Relaxed structures: Cd2ZnSeTe2

Films of Cd2ZnSeTe2 with (100) faces were cut to different thicknesses. Each has the bulk's composition, and bare surfaces. Indices refer to the conventional cell of the ordered crystal (Cmc21). The in-plane lattice was held at the bulk's, and all atoms relaxed.

Cd2ZnSeTe2 (Cmc21), relaxed in r2SCAN+D3(BJ)-ATM:
{"group": "Cmc2_1", "cell": {"a": 13.305, "b": 7.599, "c": 7.163}, "sites": [["Cd", "8b", 0.1566, 0.1775, 0.9993], ["Se", "4a", 0, 0.3556, 0.8676], ["Te", "8b", 0.1562, 0.1799, 0.3931], ["Zn", "4a", 0, 0.3559, 0.5223]]}

The (100) surface of Cd2ZnSeTe2 (Cmc21), 6.6 Å film, relaxed in HSE06:
12
Lattice="7.2131 0.0004 0 -0.0004 7.6655 0 0 0 17.1497" pbc="T T F"
Te 6.41 2.306 6.273
Te 2.804 5.36 6.273
Cd 3.761 2.832 6.872
Cd 0.155 4.833 6.872
Se 2.578 1.156 8.575
Zn 7.191 1.208 8.575
Zn 3.584 6.458 8.575
Se 6.184 6.509 8.575
Cd 3.761 2.832 10.277
Cd 0.155 4.833 10.277
Te 6.41 2.306 10.877
Te 2.804 5.36 10.877

The (100) surface of Cd2ZnSeTe2 (Cmc21), 6.6 Å film, relaxed in PBEsol:
12
Lattice="7.1385 0.0008 0 0 7.5679 0 0 0 17.1497" pbc="T T F"
Te 6.347 2.262 6.29
Te 2.777 5.307 6.29
Cd 3.729 2.809 6.929
Cd 0.16 4.759 6.929
Se 2.533 1.119 8.575
Zn 7.116 1.206 8.575
Zn 3.547 6.364 8.575
Se 6.102 6.45 8.575
Cd 3.729 2.809 10.221
Cd 0.16 4.759 10.221
Te 6.347 2.262 10.86
Te 2.777 5.307 10.86

The (100) surface of Cd2ZnSeTe2 (Cmc21), 6.6 Å film, relaxed in r2SCAN:
12
Lattice="7.195 0.0004 0 -0.0004 7.6356 0 0 0 17.1497" pbc="T T F"
Te 6.399 2.281 6.278
Te 2.801 5.355 6.278
Cd 3.756 2.829 6.898
Cd 0.158 4.807 6.898
Se 2.556 1.139 8.575
Zn 7.171 1.201 8.575
Zn 3.573 6.435 8.575
Se 6.154 6.498 8.575
Cd 3.756 2.829 10.251
Cd 0.158 4.807 10.251
Te 6.399 2.281 10.871
Te 2.801 5.355 10.871

The (100) surface of Cd2ZnSeTe2 (Cmc21), 6.6 Å film, relaxed in r2SCAN+D3(BJ)-ATM:
12
Lattice="7.1634 0.0004 0 -0.0004 7.6002 0 0 0 17.1497" pbc="T T F"
Te 6.373 2.258 6.277
Te 2.791 5.343 6.277
Cd 3.738 2.82 6.899
Cd 0.156 4.781 6.899
Se 2.543 1.137 8.575
Zn 7.14 1.193 8.575
Zn 3.558 6.408 8.575
Se 6.124 6.464 8.575
Cd 3.738 2.82 10.251
Cd 0.156 4.781 10.251
Te 6.373 2.258 10.873
Te 2.791 5.343 10.873

The (100) surface of Cd2ZnSeTe2 (Cmc21), 13.2 Å film, relaxed in HSE06:
24
Lattice="7.2131 0.0004 0 -0.0004 7.6655 0 0 0 23.7644" pbc="T T F"
Te 6.456 2.347 6.218
Te 2.85 5.319 6.218
Cd 3.848 2.856 6.977
Cd 0.241 4.81 6.977
Zn 0.082 1.151 8.413
Zn 3.688 6.515 8.413
Se 2.619 1.121 8.549
Se 6.225 6.545 8.549
Te 6.369 2.475 10.579
Te 2.762 5.191 10.579
Cd 3.525 2.446 10.706
Cd 7.131 5.221 10.706
Cd 7.132 1.388 13.058
Cd 3.525 6.278 13.058
Te 2.763 1.358 13.186
Te 6.369 6.307 13.186
Se 6.225 2.712 15.216
Se 2.619 4.953 15.216
Zn 3.688 2.682 15.351
Zn 0.082 4.984 15.351
Cd 0.241 0.977 16.787
Cd 3.848 6.689 16.787
Te 2.85 1.487 17.547
Te 6.456 6.179 17.547

The (100) surface of Cd2ZnSeTe2 (Cmc21), 13.2 Å film, relaxed in PBEsol:
24
Lattice="7.1385 0.0008 0 0 7.5679 0 0 0 23.7644" pbc="T T F"
Te 6.391 2.309 6.281
Te 2.822 5.26 6.281
Cd 3.817 2.832 7.081
Cd 0.248 4.736 7.081
Zn 0.083 1.144 8.458
Zn 3.652 6.424 8.458
Se 2.579 1.089 8.594
Se 6.148 6.48 8.594
Te 6.304 2.44 10.59
Te 2.735 5.129 10.591
Cd 3.488 2.414 10.713
Cd 7.058 5.155 10.713
Cd 7.058 1.372 13.051
Cd 3.488 6.198 13.051
Te 2.735 1.345 13.174
Te 6.304 6.224 13.174
Se 6.148 2.696 15.171
Se 2.579 4.873 15.171
Zn 3.652 2.64 15.306
Zn 0.083 4.928 15.306
Cd 0.248 0.952 16.683
Cd 3.817 6.616 16.683
Te 2.822 1.476 17.483
Te 6.391 6.093 17.483

The (100) surface of Cd2ZnSeTe2 (Cmc21), 13.2 Å film, relaxed in r2SCAN:
24
Lattice="7.195 0.0004 0 -0.0004 7.6356 0 0 0 23.7644" pbc="T T F"
Te 6.447 2.324 6.227
Te 2.849 5.312 6.227
Cd 3.846 2.854 7.013
Cd 0.249 4.782 7.013
Zn 0.081 1.144 8.417
Zn 3.678 6.492 8.417
Se 2.6 1.105 8.556
Se 6.198 6.532 8.556
Te 6.355 2.459 10.57
Te 2.758 5.177 10.57
Cd 3.511 2.43 10.706
Cd 7.109 5.206 10.706
Cd 7.109 1.388 13.059
Cd 3.511 6.248 13.059
Te 2.758 1.36 13.194
Te 6.355 6.276 13.194
Se 6.198 2.714 15.209
Se 2.6 4.922 15.209
Zn 3.679 2.674 15.347
Zn 0.081 4.962 15.347
Cd 0.249 0.964 16.751
Cd 3.846 6.672 16.751
Te 2.849 1.494 17.538
Te 6.447 6.142 17.538

The (100) surface of Cd2ZnSeTe2 (Cmc21), 13.2 Å film, relaxed in r2SCAN+D3(BJ)-ATM:
24
Lattice="7.1634 0.0004 0 -0.0004 7.6002 0 0 0 23.7644" pbc="T T F"
Te 6.421 2.303 6.237
Te 2.839 5.298 6.237
Cd 3.83 2.845 7.033
Cd 0.249 4.755 7.033
Zn 0.082 1.137 8.429
Zn 3.663 6.463 8.429
Se 2.587 1.101 8.572
Se 6.169 6.5 8.572
Te 6.326 2.446 10.572
Te 2.744 5.155 10.572
Cd 3.494 2.421 10.714
Cd 7.076 5.18 10.714
Cd 7.076 1.38 13.051
Cd 3.494 6.221 13.051
Te 2.745 1.355 13.193
Te 6.326 6.246 13.193
Se 6.169 2.7 15.192
Se 2.587 4.901 15.192
Zn 3.663 2.663 15.336
Zn 0.082 4.937 15.336
Cd 0.249 0.955 16.732
Cd 3.83 6.645 16.732
Te 2.839 1.498 17.527
Te 6.421 6.103 17.527

The (100) surface of Cd2ZnSeTe2 (Cmc21), 19.8 Å film, relaxed in HSE06:
36
Lattice="7.2131 0.0004 0 -0.0004 7.6655 0 0 0 30.3791" pbc="T T F"
Te 6.482 2.343 6.183
Te 2.875 5.323 6.183
Cd 3.872 2.856 6.928
Cd 0.265 4.809 6.928
Zn 0.103 1.154 8.385
Zn 3.709 6.512 8.385
Se 2.642 1.122 8.499
Se 6.248 6.544 8.499
Cd 3.555 2.461 10.638
Te 6.398 2.463 10.561
Te 2.792 5.203 10.561
Cd 7.162 5.205 10.638
Te 2.777 1.357 13.107
Cd 7.154 1.376 13.066
Cd 3.547 6.29 13.066
Te 6.383 6.309 13.107
Zn 3.721 2.726 15.19
Se 6.223 2.717 15.19
Zn 0.114 4.94 15.19
Se 2.616 4.949 15.19
Te 2.777 1.357 17.273
Cd 7.154 1.376 17.313
Cd 3.547 6.29 17.313
Te 6.383 6.309 17.273
Cd 3.555 2.461 19.741
Cd 7.162 5.205 19.741
Te 6.398 2.463 19.818
Te 2.792 5.203 19.818
Se 2.642 1.122 21.88
Se 6.248 6.544 21.88
Zn 0.103 1.154 21.995
Zn 3.709 6.512 21.995
Cd 3.872 2.856 23.451
Cd 0.265 4.809 23.451
Te 6.482 2.343 24.196
Te 2.875 5.323 24.196

The (100) surface of Cd2ZnSeTe2 (Cmc21), 19.8 Å film, relaxed in PBEsol:
36
Lattice="7.1385 0.0008 0 0 7.5679 0 0 0 30.3791" pbc="T T F"
Te 6.414 2.305 6.286
Te 2.845 5.264 6.286
Cd 3.839 2.833 7.073
Cd 0.27 4.735 7.073
Zn 0.102 1.147 8.47
Zn 3.671 6.421 8.47
Se 2.6 1.089 8.583
Se 6.169 6.48 8.583
Te 6.332 2.428 10.612
Te 2.762 5.141 10.612
Cd 3.517 2.428 10.685
Cd 7.086 5.141 10.684
Te 2.753 1.345 13.137
Cd 7.084 1.359 13.092
Cd 3.515 6.21 13.092
Te 6.322 6.223 13.137
Zn 3.69 2.697 15.19
Se 6.156 2.686 15.19
Zn 0.12 4.871 15.19
Se 2.587 4.883 15.19
Te 2.753 1.345 17.242
Te 6.322 6.223 17.242
Cd 7.084 1.359 17.287
Cd 3.515 6.21 17.287
Cd 3.517 2.428 19.695
Cd 7.086 5.141 19.695
Te 6.332 2.428 19.767
Te 2.762 5.141 19.767
Se 2.6 1.089 21.796
Se 6.169 6.48 21.796
Zn 0.102 1.147 21.909
Zn 3.671 6.421 21.909
Cd 3.839 2.833 23.306
Cd 0.27 4.735 23.306
Te 6.414 2.305 24.093
Te 2.845 5.264 24.093

The (100) surface of Cd2ZnSeTe2 (Cmc21), 19.8 Å film, relaxed in r2SCAN:
36
Lattice="7.195 0.0004 0 -0.0004 7.6356 0 0 0 30.3791" pbc="T T F"
Te 6.472 2.319 6.196
Te 2.874 5.317 6.196
Cd 3.87 2.856 6.968
Cd 0.273 4.78 6.968
Zn 0.103 1.146 8.393
Zn 3.7 6.49 8.393
Se 2.624 1.106 8.509
Se 6.221 6.53 8.509
Cd 3.543 2.448 10.639
Te 6.386 2.444 10.557
Te 2.788 5.192 10.557
Cd 7.14 5.188 10.639
Te 2.774 1.361 13.117
Cd 7.134 1.374 13.071
Cd 3.536 6.262 13.071
Te 6.371 6.276 13.117
Zn 3.712 2.721 15.19
Se 6.197 2.714 15.19
Zn 0.114 4.914 15.19
Se 2.599 4.922 15.19
Te 2.774 1.361 17.262
Cd 7.134 1.374 17.308
Cd 3.536 6.262 17.308
Te 6.371 6.276 17.262
Cd 3.543 2.448 19.74
Cd 7.14 5.188 19.74
Te 6.386 2.444 19.822
Te 2.788 5.192 19.822
Se 2.624 1.106 21.87
Se 6.221 6.53 21.87
Zn 0.103 1.146 21.987
Zn 3.7 6.49 21.987
Cd 3.87 2.856 23.411
Cd 0.273 4.78 23.411
Te 6.472 2.319 24.183
Te 2.874 5.317 24.183

The (100) surface of Cd2ZnSeTe2 (Cmc21), 19.8 Å film, relaxed in r2SCAN+D3(BJ)-ATM:
36
Lattice="7.1634 0.0004 0 -0.0004 7.6002 0 0 0 30.3791" pbc="T T F"
Te 6.447 2.298 6.223
Te 2.865 5.302 6.223
Cd 3.854 2.846 7.003
Cd 0.272 4.754 7.003
Zn 0.103 1.14 8.422
Zn 3.684 6.46 8.422
Se 2.611 1.102 8.54
Se 6.192 6.499 8.54
Te 6.357 2.432 10.576
Te 2.776 5.169 10.576
Cd 3.526 2.438 10.66
Cd 7.108 5.163 10.66
Te 2.761 1.355 13.128
Cd 7.101 1.368 13.081
Cd 3.519 6.233 13.081
Te 6.343 6.246 13.128
Zn 3.697 2.709 15.19
Se 6.169 2.702 15.19
Zn 0.115 4.891 15.19
Se 2.587 4.899 15.19
Te 2.761 1.355 17.251
Cd 7.101 1.368 17.299
Cd 3.519 6.233 17.299
Te 6.343 6.246 17.251
Cd 3.526 2.438 19.719
Cd 7.108 5.163 19.719
Te 6.357 2.432 19.803
Te 2.776 5.169 19.803
Se 2.611 1.102 21.839
Se 6.192 6.499 21.839
Zn 0.103 1.14 21.958
Zn 3.684 6.46 21.958
Cd 3.854 2.846 23.376
Cd 0.272 4.754 23.376
Te 6.447 2.298 24.157
Te 2.865 5.302 24.157
